Relaxed structures: W4Mo3

One point defect at a time was put into W4Mo3: W vacancy (site 1 of 2); W vacancy (site 2 of 2). The perfect cell has 28 atoms. Its lattice was held, and the atoms relaxed.

W4Mo3 (C2/m), relaxed in r2SCAN:
{"group": "C2/m", "cell": {"a": 9.484, "b": 4.471, "c": 5.242, "beta": 95.79}, "sites": [["Mo", "2a", 0, 0, 0], ["Mo", "4i", 0.2147, 0.5, 0.8567], ["W", "4i", 0.0707, 0.5, 0.2853], ["W", "4i", 0.1431, 0, 0.5716]]}

W4Mo3 (C2/m), relaxed in PBEsol:
{"group": "C2/m", "cell": {"a": 9.436, "b": 4.445, "c": 5.214, "beta": 95.81}, "sites": [["Mo", "2a", 0, 0, 0], ["Mo", "4i", 0.2147, 0.5, 0.8568], ["W", "4i", 0.0708, 0.5, 0.2852], ["W", "4i", 0.1431, 0, 0.5717]]}

A neutral W vacancy (site 1 of 2) in W4Mo3 (C2/m), 28-atom cell, relaxed in r2SCAN:
27
Lattice="-0.5298 4.4705 5.2149 -0.5298 -4.4705 5.2149 9.4844 0 0.0024" pbc="T T T"
Mo 0.009 0 0.019
Mo 2.617 0 0.75
W 5.265 0 1.493
W 7.923 0 2.241
W 5.798 -2.246 2.983
W 5.798 2.246 2.983
W 8.456 -2.212 3.721
W 3.678 0 3.724
W 8.456 2.212 3.721
Mo 1.57 -2.214 4.458
Mo 6.322 0 4.468
Mo 1.57 2.214 4.458
Mo 4.211 -2.226 5.216
Mo -0.526 0 5.221
Mo 4.211 2.226 5.216
Mo 2.088 0 5.938
Mo 6.842 -2.245 5.966
Mo 6.842 2.245 5.966
W 0.002 -2.254 6.706
W 4.726 0 6.705
W 0.002 2.254 6.706
W 7.384 0 7.441
W 2.61 -2.257 7.459
W 2.61 2.257 7.459
W 0.524 0 8.196
W 3.15 0 8.952
Mo 5.798 0 9.685

A neutral W vacancy (site 1 of 2) in W4Mo3 (C2/m), 28-atom cell, relaxed in PBEsol:
27
Lattice="-0.5283 4.4447 5.1867 -0.5283 -4.4447 5.1867 9.4364 0 0.0002" pbc="T T T"
Mo 0.007 0 0.015
Mo 2.603 0 0.744
W 5.239 0 1.485
W 7.887 0 2.229
W 5.768 -2.233 2.967
W 5.768 2.233 2.967
W 8.411 -2.201 3.701
W 3.651 0 3.701
W 8.411 2.201 3.701
Mo 1.56 -2.2 4.435
Mo 6.288 0 4.441
Mo 1.56 2.2 4.435
Mo 4.186 -2.212 5.187
Mo -0.522 0 5.192
Mo 4.186 2.212 5.187
Mo 6.809 -2.234 5.931
Mo 2.078 0 5.908
Mo 6.809 2.234 5.931
W 0.001 -2.243 6.669
W 4.703 0 6.665
W 0.001 2.243 6.669
W 2.596 -2.241 7.417
W 7.343 0 7.398
W 2.596 2.241 7.417
W 0.52 0 8.152
W 3.133 0 8.904
Mo 5.765 0 9.632

A neutral W vacancy (site 2 of 2) in W4Mo3 (C2/m), 28-atom cell, relaxed in r2SCAN:
27
Lattice="-0.5298 4.4705 5.2149 -0.5298 -4.4705 5.2149 9.4844 0 0.0024" pbc="T T T"
Mo 0.003 0 0
Mo 2.633 0 0.771
W 5.247 0 1.489
W 7.903 0 2.238
W 5.778 -2.214 2.992
W 1.076 0 2.989
W 5.778 2.214 2.992
W 8.437 -2.244 3.729
W 8.437 2.244 3.729
Mo 1.602 -2.212 4.46
Mo 6.307 0 4.462
Mo 1.602 2.212 4.46
Mo 4.2 -2.22 5.211
Mo 8.945 0 5.214
Mo 4.2 2.22 5.211
Mo 6.839 -2.228 5.963
Mo 2.108 0 5.967
Mo 6.839 2.228 5.963
W -0.01 -2.243 6.705
W 4.722 0 6.68
W -0.01 2.243 6.705
W 2.646 -2.257 7.452
W 7.365 0 7.452
W 2.646 2.257 7.452
W 0.539 0 8.186
W 3.164 0 8.944
Mo 5.787 0 9.691

A neutral W vacancy (site 2 of 2) in W4Mo3 (C2/m), 28-atom cell, relaxed in PBEsol:
27
Lattice="-0.5283 4.4447 5.1867 -0.5283 -4.4447 5.1867 9.4364 0 0.0002" pbc="T T T"
Mo 0.002 0 0.001
Mo 2.618 0 0.761
W 5.219 0 1.479
W 7.863 0 2.225
W 5.749 -2.203 2.975
W 1.076 0 2.976
W 5.749 2.203 2.975
W 8.392 -2.232 3.708
W 8.392 2.232 3.708
Mo 1.592 -2.202 4.437
Mo 6.269 0 4.435
Mo 1.592 2.202 4.437
Mo 4.176 -2.206 5.181
Mo 8.9 0 5.182
Mo 4.176 2.206 5.181
Mo 6.801 -2.214 5.928
Mo 2.099 0 5.933
Mo 6.801 2.214 5.928
W 4.699 0 6.644
W -0.008 -2.232 6.668
W -0.008 2.232 6.668
W 2.631 -2.245 7.411
W 7.327 0 7.408
W 2.631 2.245 7.411
W 0.533 0 8.141
W 3.145 0 8.895
Mo 5.755 0 9.639
